Crystal record: Ti2VCu (P42/mmc)

This crystal was built from Ti2VAu (P42/mmc) by replacing Au by Cu.

The geometry is from r2SCAN (our DFT code, 500 eV cutoff) under symmetry constraints. Values from the hybrid HSE06 (our DFT code), PBEsol (our DFT code) and the machine-learned potential PET-MAD-S 1.6 follow a separate relaxation.

Computing times, on virtual CPUs of a shared AMD EPYC server
Method | k-points | One run
r2SCAN (our DFT code) | 8×8×8 | 47 s on 1 CPU
PBEsol (our DFT code) | 8×8×8 | 34 s on 1 CPU
OFR2 (VASP) | 8×8×8 | not given
r2SCAN+SOC (our DFT code) | 8×8×8 | 60 s on 2 CPUs
HSE06 (our DFT code) | 7×7×7 | 40 s on 6 CPUs
PET-MAD-S 1.6 | n/a | under 1 s on 1 CPU
One run is the wall time to compute the 8-atom cell from scratch, at fixed geometry with those k-points, plus any analysis of its bands, orbitals and charges, which differs between methods.

HSE06 tends to make a metal's bands too wide and its moments too large, so a GGA is often nearer to measurement. The density of states is a broadened average over interpolated bands, and can be 20% or more from the value at the Fermi level itself.

Tetragonal, P42/mmc (No. 131), with a = 4.875 Å, c = 4.837 Å
Ti 4j (0.255, 0, 0)
V 2f (1/2, 1/2, 1/4)
Cu 2c (0, 1/2, 0)

Property | r2SCAN | HSE06 | PBEsol | PET-MAD-S 1.6
Formation energy (eV/atom) | −0.019 | 0.068 | −0.041 | 0.044
Volume per atom (Å³) | 14.37 | 14.36 | 14.03 | 14.43
Bulk modulus (GPa) | n/a | n/a | 153 | 118
Density of states at E_F (states/eV per atom) | 0.83 | 0.61 | 0.87 | n/a
Shear modulus (GPa) | n/a | n/a | 79 | 56
Debye temperature from elasticity (K) | n/a | n/a | 490 | 416
Highest phonon at Γ (cm⁻¹) | 346 | 359 | 345 | 305

It has no band gap in r2SCAN, and the states at the Fermi level are mainly Ti d and V d. It has none in HSE06 either.

At 0 K, r2SCAN finds no imaginary vibration at the zone centre.